Relaxed structures: CoPd3Se6

In CoPd3Se6, a fraction x of the Pd atoms was replaced by Pt. Every composition used one cell of 10 atoms with 3 of these sites, and the atoms and the lattice relaxed.

CoPd3Se6 (R-3), relaxed in PBEsol (our DFT code):
{"group": "R-3", "cell": {"a": 6.362, "c": 16.028}, "sites": [["Co", "3a", 0, 0, 0], ["Pd", "3b", 0, 0, 0.5], ["Pd", "6c", 0, 0, 0.3273], ["Se", "18f", 0.0006, 0.3121, 0.08]]}

CoPd3Se6 (R-3), relaxed in r2SCAN+rVV10 (our DFT code):
{"group": "R-3", "cell": {"a": 6.351, "c": 16.528}, "sites": [["Co", "3a", 0, 0, 0], ["Pd", "3b", 0, 0, 0.5], ["Pd", "6c", 0, 0, 0.3285], ["Se", "18f", 0.0015, 0.3151, 0.0791]]}

CoPd3Se6 (R-3), relaxed in OFR2 (VASP):
{"group": "R-3", "cell": {"a": 6.35, "c": 16.413}, "sites": [["Co", "3a", 0, 0, 0], ["Pd", "3b", 0, 0, 0.5], ["Pd", "6c", 0, 0, 0.3282], ["Se", "18f", 0.002, 0.3147, 0.0791]]}

CoPd3Se6 (R-3), relaxed in HSE06 (our DFT code):
{"group": "R-3", "cell": {"a": 6.333, "c": 17.022}, "sites": [["Co", "3a", 0, 0, 0], ["Pd", "3b", 0, 0, 0.5], ["Pd", "6c", 0, 0, 0.3294], ["Se", "18f", 0.0052, 0.6844, 0.0757]]}

CoPd3Se6 (R-3), relaxed in vdW-DF-C09 (SIESTA):
{"group": "R-3", "cell": {"a": 6.38, "c": 16.259}, "sites": [["Co", "3a", 0, 0, 0], ["Pd", "3b", 0, 0, 0.5], ["Pd", "6c", 0, 0, 0.3294], ["Se", "18f", 0.0065, 0.3139, 0.917]]}

CoPd2PtSe6 (R-3), relaxed in r2SCAN+rVV10 (our DFT code):
{"group": "R-3", "cell": {"a": 6.352, "c": 16.372}, "sites": [["Co", "3a", 0, 0, 0], ["Pd", "6c", 0, 0, 0.3265], ["Pt", "3b", 0, 0, 0.5], ["Se", "18f", 0.002, 0.6881, 0.0814]]}

CoPd2PtSe6 (R-3), relaxed in OFR2 (VASP):
{"group": "R-3", "cell": {"a": 6.355, "c": 16.259}, "sites": [["Co", "3a", 0, 0, 0], ["Pd", "6c", 0, 0, 0.3264], ["Pt", "3b", 0, 0, 0.5], ["Se", "18f", 0.0016, 0.6885, 0.0812]]}

CoPd2PtSe6 (R-3), relaxed in HSE06 (our DFT code):
{"group": "R-3", "cell": {"a": 6.321, "c": 16.81}, "sites": [["Co", "3a", 0, 0, 0], ["Pd", "6c", 0, 0, 0.3273], ["Pt", "3b", 0, 0, 0.5], ["Se", "18f", 0.0072, 0.6874, 0.0787]]}

CoPd2PtSe6 (R-3), relaxed in vdW-DF-C09 (SIESTA):
{"group": "R-3", "cell": {"a": 6.385, "c": 16.193}, "sites": [["Co", "3a", 0, 0, 0], ["Pd", "6c", 0, 0, 0.328], ["Pt", "3b", 0, 0, 0.5], ["Se", "18f", 0.0075, 0.6944, 0.9154]]}

CoPdPt2Se6 (R-3), relaxed in PBEsol (our DFT code):
{"group": "R-3", "cell": {"a": 6.368, "c": 16.615}, "sites": [["Co", "3a", 0, 0, 0], ["Pd", "3b", 0, 0, 0.5], ["Pt", "6c", 0, 0, 0.3274], ["Se", "18f", 0.0064, 0.6875, 0.0761]]}

CoPdPt2Se6 (R-3), relaxed in r2SCAN+rVV10 (our DFT code):
{"group": "R-3", "cell": {"a": 6.338, "c": 17.14}, "sites": [["Co", "3a", 0, 0, 0], ["Pd", "3b", 0, 0, 0.5], ["Pt", "6c", 0, 0, 0.3282], ["Se", "18f", 0.0063, 0.685, 0.0759]]}

CoPdPt2Se6 (R-3), relaxed in OFR2 (VASP):
{"group": "R-3", "cell": {"a": 6.343, "c": 17.042}, "sites": [["Co", "3a", 0, 0, 0], ["Pd", "3b", 0, 0, 0.5], ["Pt", "6c", 0, 0, 0.3277], ["Se", "18f", 0.0077, 0.3212, 0.0757]]}

CoPdPt2Se6 (R-3), relaxed in vdW-DF-C09 (SIESTA):
{"group": "R-3", "cell": {"a": 6.382, "c": 16.796}, "sites": [["Co", "3a", 0, 0, 0], ["Pd", "3b", 0, 0, 0.5], ["Pt", "6c", 0, 0, 0.3297], ["Se", "18f", 0.0012, 0.6865, 0.9207]]}

CoPt3Se6 (R-3), relaxed in PBEsol (our DFT code):
{"group": "R-3", "cell": {"a": 6.364, "c": 16.671}, "sites": [["Co", "3a", 0, 0, 0], ["Pt", "3b", 0, 0, 0.5], ["Pt", "6c", 0, 0, 0.3249], ["Se", "18f", 0.0109, 0.6895, 0.0767]]}

CoPt3Se6 (R-3), relaxed in r2SCAN+rVV10 (our DFT code):
{"group": "R-3", "cell": {"a": 6.334, "c": 17.11}, "sites": [["Co", "3a", 0, 0, 0], ["Pt", "3b", 0, 0, 0.5], ["Pt", "6c", 0, 0, 0.3256], ["Se", "18f", 0.0096, 0.6555, 0.7436]]}

CoPt3Se6 (R-3), relaxed in OFR2 (VASP):
{"group": "R-3", "cell": {"a": 6.338, "c": 17.08}, "sites": [["Co", "3a", 0, 0, 0], ["Pt", "3b", 0, 0, 0.5], ["Pt", "6c", 0, 0, 0.325], ["Se", "18f", 0.0092, 0.3555, 0.743]]}

CoPt3Se6 (R-3), relaxed in vdW-DF-C09 (SIESTA):
{"group": "R-3", "cell": {"a": 6.383, "c": 16.748}, "sites": [["Co", "3a", 0, 0, 0], ["Pt", "3b", 0, 0, 0.5], ["Pt", "6c", 0, 0, 0.3281], ["Se", "18f", 0.0003, 0.687, 0.9194]]}
